Relaxed structures: Pd4Al3Ge

In Pd4Al3Ge, every Ge atom was replaced by Si, Ga, Sn or Pb. Each began in the structure of Pd4Al3Ge, and the atoms and the lattice relaxed within its symmetry.

Pd4Al3Ge (R3), relaxed in r2SCAN (VASP):
{"group": "R3", "cell": {"a": 6.924, "c": 8.429}, "sites": [["Al", "9b", 0.0411, 0.2661, 0.1161], ["Ge", "3a", 0, 0, 0.6546], ["Pd", "3a", 0, 0, 0.3522], ["Pd", "9b", 0.1004, 0.6967, 0.5485]]}

Pd4Al3Si (R3), relaxed in r2SCAN (VASP):
{"group": "R3", "cell": {"a": 6.891, "c": 8.303}, "sites": [["Al", "9b", 0.0408, 0.2661, 0.1171], ["Pd", "3a", 0, 0, 0.357], ["Pd", "9b", 0.1039, 0.7016, 0.5455], ["Si", "3a", 0, 0, 0.6555]]}

Pd4Al3Ga (R3), relaxed in PBE (VASP):
{"group": "R3", "cell": {"a": 6.953, "c": 8.518}, "sites": [["Al", "9b", 0.0416, 0.2697, 0.115], ["Ga", "3a", 0, 0, 0.6557], ["Pd", "3a", 0, 0, 0.3519], ["Pd", "9b", 0.0969, 0.6934, 0.5492]]}

Pd4Al3Sn (R3), relaxed in PBE (VASP):
{"group": "R3", "cell": {"a": 7.065, "c": 8.781}, "sites": [["Al", "9b", 0.0428, 0.2658, 0.1145], ["Pd", "3a", 0, 0, 0.344], ["Pd", "9b", 0.094, 0.6862, 0.5536], ["Sn", "3a", 0, 0, 0.6522]]}

Pd4Al3Pb (R3), relaxed in PBE (VASP):
{"group": "R3", "cell": {"a": 7.136, "c": 8.938}, "sites": [["Al", "9b", 0.0448, 0.2632, 0.114], ["Pb", "3a", 0, 0, 0.6502], ["Pd", "3a", 0, 0, 0.34], ["Pd", "9b", 0.0891, 0.6742, 0.5561]]}

Pd4Al3Sn (R3), held on the lattice of Pd4Al3Ge, relaxed in r2SCAN (VASP):
{"group": "R3", "cell": {"a": 6.924, "c": 8.428}, "sites": [["Al", "9b", 0.0408, 0.2671, 0.1149], ["Pd", "3a", 0, 0, 0.3418], ["Pd", "9b", 0.095, 0.6901, 0.554], ["Sn", "3a", 0, 0, 0.6521]]}

Pd4Al3Sn (R3), held on the lattice of Pd4Al3Ge, relaxed in PBE (VASP):
{"group": "R3", "cell": {"a": 6.984, "c": 8.508}, "sites": [["Al", "9b", 0.0413, 0.2674, 0.1147], ["Pd", "3a", 0, 0, 0.3418], ["Pd", "9b", 0.0943, 0.6889, 0.5541], ["Sn", "3a", 0, 0, 0.6522]]}
